Trigonal MoZrCrN3 from first principles

MoZrCrN3 was derived from HfZrCrN3 (P3m1; itself made from HfN by substitution) by replacing Hf by Mo.

PBE: plane-wave DFT, gave the structure
MACE-MPA-0: machine-learned potential, relaxed for itself
r2SCAN: meta-GGA DFT, relaxed for itself

Computing times, on virtual CPUs of a shared Intel Xeon (Granite Rapids) server
Method | k-points | One run
PBE | 12×12×2 | 88 s on 2 CPUs
r2SCAN | 12×12×2 | 2 min on 4 CPUs
HSE06 | 7×7×1 | 2.3 min on 4 CPUs
MACE-MPA-0 | n/a | under 1 s on 1 CPU
One run is the wall time to compute the 12-atom cell from scratch, at fixed geometry with those k-points, plus any analysis of its bands, orbitals and charges, which differs between methods.

A machine-learned potential finds that this structure, once disturbed, distorts and gains at least 28 meV per atom. The density of states is a broadened average over interpolated bands, and can be 20% or more from the value at the Fermi level itself. Bulk MoZrCrN3 was computed with one antiparallel order, which can lower its symmetry. At its relaxed geometry under PBE, the parallel order ends about 30 meV per magnetic atom lower, so the moment, gap and stability given are not the ground state's.

Property | Method and value
Formation energy (eV/atom) | PBE gives −0.703, MACE-MPA-0 gives −0.748
Volume per atom (Å³) | PBE gives 10.37, MACE-MPA-0 gives 10.36, r2SCAN gives 10.43
Bulk modulus (GPa) | MACE-MPA-0 gives 221
Density of states within 0.4 eV of E_F (states/eV per atom) | PBE gives 0.48, r2SCAN gives 0.37

It has no band gap in PBE, and the states at the Fermi level are mainly Mo d and Cr d.

At 0 K, MACE-MPA-0 finds it unstable, with imaginary vibration in a supercell of 48 atoms (down to 126i cm⁻¹).

{"space_group": "P3m1 (No. 156)", "abc_angstrom": [3.121, 3.121, 7.379], "angles": [90, 90, 120], "sites": [["N", "1c", 0.6667, 0.3333, 0.8141], ["N", "1a", 0, 0, 0.5169], ["N", "1b", 0.3333, 0.6667, 0.1565], ["Cr", "1b", 0.3333, 0.6667, 0.6745], ["Zr", "1c", 0.6667, 0.3333, 0.3371], ["Mo", "1a", 0, 0, 0.0009]]}